Orthorhombic FeNi3Si2O8 from first principles

The starting structure is that of Mg3FeSi2O8 (Pmc21), with Mg replaced by Ni.

VASP relaxed the atoms and the lattice in PBE+U, with PBE PAW potentials (O, Si, Fe_pv, Ni_pv), a 520 eV cutoff, Gaussian smearing of 0.05 eV, U = 5.3 eV on Fe d, U = 6.2 eV on Ni d and 4×5×2 k-points along the computed cell's own vectors. r2SCAN was run once at that geometry, with no U, from the same starting spins. The spins are collinear and spin–orbit coupling is left out, so no moment has an orbital part. An atom's moment is the part within a sphere round it, so the atoms' moments needn't add up to the cell's. In a test, such moments on V to Ni lay typically 0.2 to 0.4 μB from measured ordered moments. In a test, a search of spin orders like the one below ended with antiparallel spins for three in four known antiferromagnets, and with parallel ones for seven in eight ferromagnets.

Computing times, on virtual CPUs of a shared server
Method | k-points | Work | Runs | Total CPU time
PBE+U (VASP) | 4×5×2 | 1 cell of 28 atoms, relaxed | 6 | 6.6 h
r2SCAN (VASP) | 4×5×2 | 1 cell of 28 atoms, fixed geometry | 1 | 88 min
A total includes any relaxation, mostly from another method's geometry, and further runs for band edges, spin states, other properties or references, whose cells and meshes can differ.

The PBE+U formation energy is against the pure elements, each relaxed by the same method but with no U on Fe or Ni. It includes the fitted corrections of Wang et al. (2021) that the Materials Project uses: −0.687 eV for each O, −2.256 eV for each Fe and −2.541 eV for each Ni. In a test on known compounds, such values lay typically 0.05 eV per atom from measured enthalpies, and over 0.18 in one case of ten. It doesn't show whether the crystal is stable against other compounds.

The crystal is orthorhombic (Pmc21). Its 28-atom cell in fractional coordinates:
a, b, c = 6.045, 4.778, 10.364 Å; α, β, γ = 90°, 90°, 90°
O 0.7209 0.5275 0.3391
O 0.2791 0.4725 0.8391
O 0.2151 0.976 0.6622
O 0.7849 0.024 0.1622
O 0.7849 0.976 0.6622
O 0.2151 0.024 0.1622
O 0.2791 0.5275 0.3391
O 0.7209 0.4725 0.8391
O 0.5 0.0144 0.4116
O 0.5 0.9856 0.9116
O 0 0.4819 0.593
O 0 0.5181 0.093
O 0.5 0.477 0.0528
O 0.5 0.523 0.5528
O 0 0.0304 0.9448
O 0 0.9696 0.4448
Si 0.5 0.6729 0.4068
Si 0.5 0.3271 0.9068
Si 0 0.824 0.5919
Si 0 0.176 0.0919
Fe 0.5 0.2332 0.2234
Fe 0.5 0.7668 0.7234
Ni 0 0.2566 0.774
Ni 0 0.7434 0.274
Ni 0.7507 0.2499 0.4995
Ni 0.2493 0.7501 0.9995
Ni 0.2493 0.2499 0.4995
Ni 0.7507 0.7501 0.9995

Spin moments in μB, in the same order of atoms:
PBE+U: 0.03 −0.03 0.03 −0.03 0.03 −0.03 0.03 −0.03 0.07 −0.07 0.07 −0.07 −0.04 0.04 −0.04 0.04 0.00 0.00 0.00 0.00 3.75 −3.75 1.80 −1.80 1.78 −1.78 1.78 −1.78
r2SCAN: 0.05 −0.05 0.04 −0.04 0.04 −0.04 0.05 −0.05 0.11 −0.11 0.11 −0.11 −0.06 0.06 −0.05 0.05 0.00 0.00 0.00 0.00 3.64 −3.64 1.70 −1.70 1.66 −1.66 1.66 −1.66

Net spin moment of the 28-atom cell: PBE+U gives 0.00 μB, r2SCAN gives 0.00 μB
Formation energy: PBE+U gives −2.177 eV/atom
Volume: PBE+U gives 10.69 Å³ per atom

In PBE+U the state given has antiparallel spins that cancel, and a gap at the computed k-points. Its spins started with sizes of 5 μB on Fe and 3 μB on Ni. The crystal was first relaxed from a start with parallel spins, and two other patterns of signs were then tried at that geometry. The lower lay 9 meV per atom of Fe or Ni below the first state, so it was relaxed in its turn and is the one given. The first had parallel spins, with a net moment of 20.00 μB for this cell. So small a difference leaves the true order open. The relaxation kept the symmetry of the atoms and their starting spins. Any distortions of under 0.02 Å were then averaged out.